Relaxed structures: Cu2WS4

In Cu2WS4, every Cu atom was replaced by Li or Au. Each began in the structure of Cu2WS4, and the atoms and the lattice relaxed within its symmetry.

Cu2WS4 (I-42m), relaxed in rev-vdW-DF2 (VASP):
{"group": "I-42m", "cell": {"a": 5.417, "c": 10.094}, "sites": [["Cu", "4c", 0, 0.5, 0], ["S", "8i", 0.2384, 0.2384, 0.8705], ["W", "2a", 0, 0, 0]]}

Cu2WS4 (I-42m), relaxed in LDA (SIESTA):
{"group": "I-42m", "cell": {"a": 5.344, "c": 9.559}, "sites": [["Cu", "4c", 0, 0.5, 0], ["S", "8i", 0.2397, 0.2397, 0.8642], ["W", "2a", 0, 0, 0]]}

Li2WS4 (I-42m), relaxed in rev-vdW-DF2 (VASP):
{"group": "I-42m", "cell": {"a": 6.032, "c": 9.291}, "sites": [["Li", "4c", 0, 0.5, 0], ["S", "8i", 0.2144, 0.2144, 0.8667], ["W", "2a", 0, 0, 0]]}

Li2WS4 (I-42m), relaxed in LDA (SIESTA) (doubtful: it relaxed to a cell whose proportions differ from the given one's by over 8%):
{"group": "I-42m", "cell": {"a": 6.093, "c": 8.202}, "sites": [["Li", "4c", 0, 0.5, 0], ["S", "8i", 0.2107, 0.2107, 0.8497], ["W", "2a", 0, 0, 0]]}

Au2WS4 (I-42m), relaxed in LDA (SIESTA):
{"group": "I-42m", "cell": {"a": 5.694, "c": 9.291}, "sites": [["Au", "4c", 0, 0.5, 0], ["S", "8i", 0.2185, 0.2185, 0.848], ["W", "2a", 0, 0, 0]]}
